Relaxed structures: WMo3SeTe7

Sheets with different numbers of (001) layers were taken from layered WMo3SeTe7, stacked as in the bulk. Indices refer to the conventional cell of the ordered crystal (Pm). Each sheet stands free in vacuum, and its atoms and in-plane lattice relaxed.

A sheet of WMo3SeTe7 (Pm), 1 layer, relaxed in PBE+D3(BJ) (GPAW):
12
Lattice="6.2258 0 0 0 3.4288 0 0 0 23.619" pbc="T T F"
Te 5.605 0 6.505
Te 2.531 1.714 7.108
W 4.977 1.714 8.494
Mo 0.981 0 8.701
Te 3.419 0 10.007
Te 0.334 1.714 10.697
Te 3.506 1.714 13.036
Se 0.366 0 13.852
Mo 4.198 0 14.996
Mo 1.838 1.714 15.156
Te 5.682 1.714 16.632
Te 2.538 0 17.115

A sheet of WMo3SeTe7 (Pm), 2 layers, relaxed in PBE+D3(BJ) (GPAW):
24
Lattice="6.2332 0 0 0 3.4344 0 0 0 36.8962" pbc="T T F"
Te 5.593 0 6.521
Te 2.515 1.717 7.123
W 4.964 1.717 8.508
Mo 0.965 0 8.713
Te 3.405 0 10.019
Te 0.32 1.717 10.707
Te 3.529 1.717 13.047
Se 0.387 0 13.863
Mo 4.221 0 15.007
Mo 1.862 1.717 15.161
Te 5.713 1.717 16.596
Te 2.552 0 17.122
Te 5.178 0 19.777
Te 2.069 1.717 20.421
W 4.525 1.717 21.758
Mo 0.522 0 21.982
Te 2.97 0 23.275
Te 6.1 1.717 23.971
Te 3.045 1.717 26.3
Se 6.134 0 27.115
Mo 3.737 0 28.257
Mo 1.373 1.717 28.416
Te 5.221 1.717 29.89
Te 2.074 0 30.373
